Relaxed structures: Na2TeO3

In Na2TeO3, one O atom in 24 (site 3 of 3) was replaced by N or Se. All runs used one cell of 48 atoms, in which the atoms and the lattice relaxed.

Na2TeO3 (P21/c), relaxed in HSE06:
{"group": "P2_1/c", "cell": {"a": 4.96, "b": 10.305, "c": 6.885, "beta": 91.76}, "sites": [["Na", "4e", 0.2441, 0.2491, 0.4004], ["Na", "4e", 0.2556, 0.586, 0.86], ["O", "4e", 0.1378, 0.0958, 0.1494], ["O", "4e", 0.2515, 0.0607, 0.668], ["O", "4e", 0.2729, 0.715, 0.1478], ["Te", "4e", 0.2368, 0.5831, 0.3332]]}

Na2TeO3 (P21/c), relaxed in PBEsol:
{"group": "P2_1/c", "cell": {"a": 4.911, "b": 10.242, "c": 6.811, "beta": 91.71}, "sites": [["Na", "4e", 0.2448, 0.2483, 0.3957], ["Na", "4e", 0.2534, 0.5858, 0.8637], ["O", "4e", 0.146, 0.0934, 0.1419], ["O", "4e", 0.2534, 0.0614, 0.6667], ["O", "4e", 0.2678, 0.7183, 0.1506], ["Te", "4e", 0.2389, 0.5826, 0.3403]]}

Na2TeO3 (P21/c), relaxed in r2SCAN:
{"group": "P2_1/c", "cell": {"a": 4.939, "b": 10.229, "c": 6.839, "beta": 91.94}, "sites": [["Na", "4e", 0.2437, 0.2467, 0.4054], ["Na", "4e", 0.255, 0.5867, 0.8587], ["O", "4e", 0.1399, 0.0954, 0.1501], ["O", "4e", 0.2511, 0.0632, 0.6645], ["O", "4e", 0.272, 0.7163, 0.1451], ["Te", "4e", 0.2387, 0.5824, 0.3328]]}

Na2TeO3 (P21/c), relaxed in r2SCAN+rVV10:
{"group": "P2_1/c", "cell": {"a": 4.902, "b": 10.159, "c": 6.77, "beta": 92.17}, "sites": [["Na", "4e", 0.2439, 0.2458, 0.4056], ["Na", "4e", 0.2541, 0.5867, 0.8594], ["O", "4e", 0.141, 0.0947, 0.1479], ["O", "4e", 0.2518, 0.0638, 0.6636], ["O", "4e", 0.2708, 0.7174, 0.1456], ["Te", "4e", 0.2409, 0.5821, 0.3353]]}

N substituting for O (site 3 of 3) in Na2TeO3 (P21/c), 1 in 24, spin-polarized, relaxed in HSE06:
48
Lattice="-4.7511 0.007 -6.8768 5.194 -0.003 -6.9083 0.0107 -10.328 0.0035" pbc="T T T"
O 1.095 -0.991 -12.758
O -0.852 -9.698 -11.488
Te 1.56 -6.005 -11.494
Na 1.689 -9.446 -11.368
O -0.301 -6.157 -11.357
O -0.99 -2.213 -11.353
Na 1.565 -2.57 -11.019
Na -0.953 -7.703 -9.611
Na -0.974 -0.897 -9.369
N 1.671 -8.048 -9.335
O 0.974 -4.161 -9.291
Te -0.887 -4.294 -9.178
O 1.521 -0.681 -9.158
O 3.983 -5.803 -8.072
Te -3.527 -9.469 -8.031
Te 1.435 -9.492 -8.047
O -1.01 -5.773 -8.037
O -0.437 -9.366 -7.917
O 3.872 -2.959 -7.922
O -1.116 -2.938 -7.902
Na -3.457 -6.03 -7.827
Na 1.506 -6.003 -7.819
Na -3.522 -2.599 -7.557
Na 1.466 -2.586 -7.582
Na -0.999 -7.732 -6.2
Na 3.97 -7.738 -6.214
O -3.413 -7.368 -5.858
O 1.566 -7.38 -5.856
Na -1.086 -4.274 -5.921
Na 3.903 -4.279 -5.937
O 0.877 -0.998 -5.863
Te 3.984 -0.862 -5.75
O -3.557 -4.524 -5.741
O 1.448 -4.537 -5.734
Te -0.984 -0.866 -5.744
O -1.076 -9.702 -4.614
Te 1.342 -6.014 -4.59
O -0.52 -6.149 -4.48
O -1.209 -2.216 -4.458
Na 1.439 -9.445 -4.422
Na 1.347 -2.576 -4.132
Na -1.036 -7.77 -2.805
Na -1.198 -0.893 -2.475
O 1.443 -8.116 -2.432
O 0.757 -4.178 -2.419
Te -1.105 -4.312 -2.293
O 1.321 -0.63 -2.293
O -0.636 -9.337 -1.035

N substituting for O (site 3 of 3) in Na2TeO3 (P21/c), 1 in 24, spin-polarized, relaxed in PBEsol:
48
Lattice="-4.7267 -0.0199 -6.7998 5.131 -0.025 -6.8058 0.0054 -10.2529 -0.0332" pbc="T T T"
O -0.889 -9.668 -11.368
Te 1.51 -6.026 -11.289
Na 1.624 -9.422 -11.219
O -0.385 -6.134 -11.18
O -0.996 -2.281 -11.248
Na 1.535 -2.598 -10.923
Na -0.977 -7.7 -9.495
Na -1.006 -0.943 -9.297
N 1.659 -7.947 -9.209
O 0.986 -4.203 -9.24
Te -0.907 -4.312 -9.122
O 1.474 -0.728 -9.085
Te 1.347 -9.427 -8.028
Te -3.503 -9.441 -7.913
O -1.031 -5.779 -7.932
O 3.941 -5.77 -7.928
O -0.553 -9.372 -7.802
O 4.464 -9.336 -7.783
O -1.095 -2.918 -7.836
O 3.844 -2.908 -7.844
Na -3.452 -6.019 -7.722
Na 1.485 -5.996 -7.709
Na -3.501 -2.61 -7.516
Na 1.435 -2.61 -7.525
Na -1.012 -7.683 -6.107
Na 3.898 -7.688 -6.131
Na -1.083 -4.272 -5.878
Na 3.864 -4.268 -5.882
O 0.907 -0.947 -5.879
O -3.428 -7.381 -5.785
O 1.497 -7.385 -5.77
O -4.037 -0.988 -5.843
O -3.515 -4.517 -5.667
O 1.426 -4.516 -5.683
Te -0.994 -0.87 -5.74
Te 3.927 -0.862 -5.729
O -1.099 -9.65 -4.592
Te 1.317 -5.985 -4.492
Na 1.389 -9.386 -4.37
O -0.576 -6.089 -4.374
O -1.145 -2.256 -4.436
Na 1.329 -2.567 -4.136
Na -1.067 -7.704 -2.704
Na -1.174 -0.878 -2.483
O 1.39 -8.022 -2.399
O 0.794 -4.168 -2.446
Te -1.099 -4.282 -2.319
O 1.314 -0.635 -2.272

N substituting for O (site 3 of 3) in Na2TeO3 (P21/c), 1 in 24, spin-polarized, relaxed in r2SCAN:
48
Lattice="-4.7201 0.0075 -6.82 5.1835 -0.0034 -6.8674 0.0117 -10.2492 0.0036" pbc="T T T"
O 1.12 -0.979 -12.665
O -0.823 -9.596 -11.375
Te 1.585 -5.947 -11.42
Na 1.698 -9.365 -11.297
O -0.287 -6.104 -11.281
O -0.965 -2.209 -11.255
Na 1.573 -2.525 -10.909
Na -0.922 -7.68 -9.583
N 1.679 -7.973 -9.287
Na -0.954 -0.9 -9.291
O 0.998 -4.137 -9.222
Te -0.874 -4.273 -9.11
O 1.528 -0.707 -9.118
Te -3.488 -9.404 -7.969
Te 1.451 -9.426 -8.001
O -0.989 -5.757 -7.954
O 3.977 -5.785 -7.996
O -0.436 -9.303 -7.863
O 3.87 -2.921 -7.853
Na -3.43 -5.995 -7.78
Na 1.511 -5.962 -7.768
O -1.092 -2.905 -7.828
Na -3.499 -2.606 -7.462
Na 1.467 -2.591 -7.495
Na -0.979 -7.646 -6.194
Na 3.968 -7.649 -6.214
Na -1.066 -4.233 -5.868
Na 3.897 -4.238 -5.89
O -3.392 -7.323 -5.831
O 1.566 -7.337 -5.831
O 0.893 -0.985 -5.818
O -3.534 -4.461 -5.723
O 1.449 -4.476 -5.716
Te -0.98 -0.851 -5.701
Te 3.969 -0.843 -5.712
O -1.061 -9.603 -4.557
Te 1.352 -5.96 -4.558
O -0.521 -6.097 -4.45
Na 1.437 -9.364 -4.401
O -1.192 -2.213 -4.408
Na 1.344 -2.529 -4.067
Na -1.032 -7.738 -2.814
O 1.438 -8.04 -2.434
O 0.765 -4.15 -2.396
Na -1.188 -0.893 -2.446
Te -1.108 -4.286 -2.272
O 1.318 -0.65 -2.303
O -0.639 -9.27 -1.028

N substituting for O (site 3 of 3) in Na2TeO3 (P21/c), 1 in 24, spin-polarized, relaxed in r2SCAN+rVV10:
48
Lattice="-4.6686 0.007 -6.7435 5.1523 -0.005 -6.8078 0.0127 -10.1785 0.0021" pbc="T T T"
O 1.14 -0.969 -12.556
O -0.798 -9.527 -11.254
Te 1.602 -5.909 -11.293
Na 1.698 -9.308 -11.177
O -0.274 -6.058 -11.154
O -0.931 -2.207 -11.143
Na 1.582 -2.506 -10.807
Na -0.899 -7.637 -9.488
N 1.67 -7.905 -9.198
Na -0.924 -0.895 -9.202
O 1.015 -4.113 -9.148
Te -0.859 -4.245 -9.034
O 1.539 -0.702 -9.037
Te 1.466 -9.358 -7.909
Te -3.433 -9.342 -7.866
O 3.951 -5.753 -7.921
O -0.968 -5.722 -7.867
O -0.423 -9.246 -7.769
O -1.06 -2.872 -7.75
O 3.858 -2.892 -7.785
Na -3.391 -5.956 -7.694
Na 1.506 -5.918 -7.686
Na -3.454 -2.594 -7.385
Na 1.471 -2.581 -7.423
Na 3.946 -7.592 -6.159
Na -0.961 -7.587 -6.13
O -3.36 -7.287 -5.765
O 1.557 -7.298 -5.774
Na -1.043 -4.205 -5.813
Na 3.879 -4.211 -5.844
O 0.905 -0.97 -5.779
O -3.491 -4.427 -5.667
O 1.45 -4.44 -5.666
Te -0.971 -0.844 -5.659
Te 3.935 -0.838 -5.678
O -1.046 -9.534 -4.503
Te 1.358 -5.918 -4.498
Na 1.429 -9.3 -4.355
O -0.517 -6.05 -4.39
O -1.165 -2.21 -4.365
Na 1.341 -2.507 -4.032
Na -1.02 -7.693 -2.783
O 1.427 -7.973 -2.408
O 0.771 -4.129 -2.389
Na -1.167 -0.887 -2.424
Te -1.105 -4.258 -2.266
O 1.315 -0.651 -2.286
O -0.638 -9.212 -1.002

Se substituting for O (site 3 of 3) in Na2TeO3 (P21/c), 1 in 24, relaxed in PBEsol:
48
Lattice="-4.7718 0.0254 -6.9517 5.1585 0.0315 -6.9426 -0.0064 -10.4376 0.0424" pbc="T T T"
O -0.951 -9.794 -11.602
Na 1.575 -9.503 -11.633
Te 1.446 -5.968 -11.644
O -0.446 -6.082 -11.529
O -1.032 -2.223 -11.475
Na 1.512 -2.586 -11.131
Na -1.096 -7.708 -9.658
Na -0.994 -0.891 -9.474
Se 1.655 -7.926 -9.436
O 0.962 -4.178 -9.385
Te -0.927 -4.287 -9.273
O 1.466 -0.788 -9.066
O -1.072 -5.765 -8.101
O 4.02 -5.745 -8.064
Te -3.544 -9.583 -8.034
O -1.138 -2.915 -7.972
O 3.856 -2.9 -7.99
Na -3.467 -6.01 -7.886
Te 1.345 -9.787 -7.808
O -0.55 -9.599 -7.74
Na 1.457 -5.847 -7.693
Na -3.544 -2.598 -7.678
Na 1.429 -2.647 -7.639
Na 3.875 -7.785 -6.249
Na -1.034 -7.827 -6.119
O -3.471 -7.392 -5.986
Na -1.126 -4.3 -5.968
Na 3.876 -4.259 -6.008
O -4.089 -1.013 -5.955
O -3.585 -4.499 -5.866
O 0.846 -1.038 -5.944
O 1.508 -7.433 -5.82
Te -1.055 -0.918 -5.81
Te 3.95 -0.884 -5.833
O 1.421 -4.546 -5.735
O -1.141 -9.848 -4.631
Te 1.325 -6.029 -4.554
O -1.225 -2.273 -4.476
Na 1.394 -9.575 -4.371
O -0.563 -6.155 -4.432
Na 1.324 -2.594 -4.184
Na -0.82 -7.749 -2.67
O 0.796 -4.192 -2.494
Na -1.232 -0.864 -2.522
O 1.441 -8.216 -2.369
Te -1.095 -4.326 -2.33
O 1.342 -0.637 -2.313
O -0.655 -9.483 -0.954

Se substituting for O (site 3 of 3) in Na2TeO3 (P21/c), 1 in 24, relaxed in r2SCAN:
48
Lattice="-4.7939 0.0504 -6.9685 5.2162 0.0442 -6.9826 0.0063 -10.3958 0.0714" pbc="T T T"
O 1.071 -0.943 -12.863
Na 1.66 -9.36 -11.756
Te 1.492 -5.893 -11.746
O -0.912 -9.692 -11.555
O -0.378 -6.051 -11.635
O -1.025 -2.16 -11.449
Na 1.534 -2.49 -11.053
Na -1.05 -7.777 -9.892
Se 1.726 -7.867 -9.476
Na -0.999 -0.904 -9.439
O 0.958 -4.123 -9.323
Te -0.911 -4.272 -9.212
O 1.484 -0.805 -9.094
Te -3.539 -9.523 -8.097
Na -3.468 -5.995 -7.96
O -1.039 -5.747 -8.048
O 4.092 -5.723 -8.031
O 3.887 -2.894 -7.973
Te 1.376 -9.721 -7.874
O -1.152 -2.907 -7.934
O -0.499 -9.528 -7.809
Na 1.493 -5.792 -7.712
Na -3.569 -2.595 -7.596
Na 1.451 -2.625 -7.566
Na 3.935 -7.633 -6.454
Na -0.994 -7.676 -6.304
O -3.448 -7.309 -6.039
Na 3.917 -4.204 -5.982
O 1.571 -7.36 -5.877
O -3.61 -4.419 -5.885
Na -1.128 -4.244 -5.925
O 0.835 -1.042 -5.879
Te 3.993 -0.856 -5.773
O 1.443 -4.487 -5.743
Te -1.041 -0.88 -5.746
O -1.085 -9.739 -4.59
Te 1.353 -5.989 -4.601
O -0.517 -6.147 -4.5
Na 1.442 -9.516 -4.437
O -1.249 -2.21 -4.417
Na 1.33 -2.54 -4.092
Na -0.798 -7.881 -2.881
O 1.491 -8.217 -2.428
O 0.767 -4.164 -2.429
Na -1.242 -0.899 -2.45
Te -1.102 -4.329 -2.251
O 1.348 -0.675 -2.332
O -0.609 -9.423 -1.008

Se substituting for O (site 3 of 3) in Na2TeO3 (P21/c), 1 in 24, relaxed in r2SCAN+rVV10:
48
Lattice="-4.735 0.0509 -6.8862 5.1845 0.0416 -6.9226 0.0095 -10.3301 0.0696" pbc="T T T"
O 1.1 -0.94 -12.754
Na 1.665 -9.307 -11.622
Te 1.519 -5.851 -11.614
O -0.354 -6.004 -11.492
O -0.873 -9.63 -11.433
O -0.983 -2.162 -11.337
Na 1.549 -2.478 -10.956
Na -1.018 -7.715 -9.774
Se 1.734 -7.809 -9.373
Na -0.959 -0.889 -9.356
O 0.984 -4.109 -9.255
Te -0.888 -4.245 -9.141
O 1.498 -0.802 -9.017
Te -3.475 -9.466 -7.982
O -1.012 -5.714 -7.97
O 4.061 -5.689 -7.955
Na -3.421 -5.955 -7.866
O -1.11 -2.879 -7.858
O 3.872 -2.86 -7.908
Te 1.401 -9.666 -7.776
O -0.477 -9.473 -7.713
Na 1.499 -5.756 -7.626
Na -3.516 -2.576 -7.525
Na 1.453 -2.617 -7.5
Na 3.917 -7.591 -6.382
Na -0.969 -7.632 -6.227
O -3.411 -7.273 -5.965
Na -1.095 -4.218 -5.87
Na 3.897 -4.179 -5.937
O 1.566 -7.325 -5.809
O -3.56 -4.383 -5.826
O 0.846 -1.033 -5.84
O 1.443 -4.454 -5.68
Te -1.033 -0.877 -5.705
Te 3.961 -0.853 -5.745
O -1.069 -9.678 -4.536
Te 1.359 -5.951 -4.532
Na 1.436 -9.456 -4.384
O -0.512 -6.101 -4.434
O -1.219 -2.215 -4.378
Na 1.33 -2.524 -4.06
Na -0.786 -7.835 -2.839
O 1.483 -8.155 -2.395
O 0.769 -4.147 -2.422
Na -1.222 -0.89 -2.435
O 1.344 -0.672 -2.316
Te -1.102 -4.3 -2.244
O -0.607 -9.372 -0.976
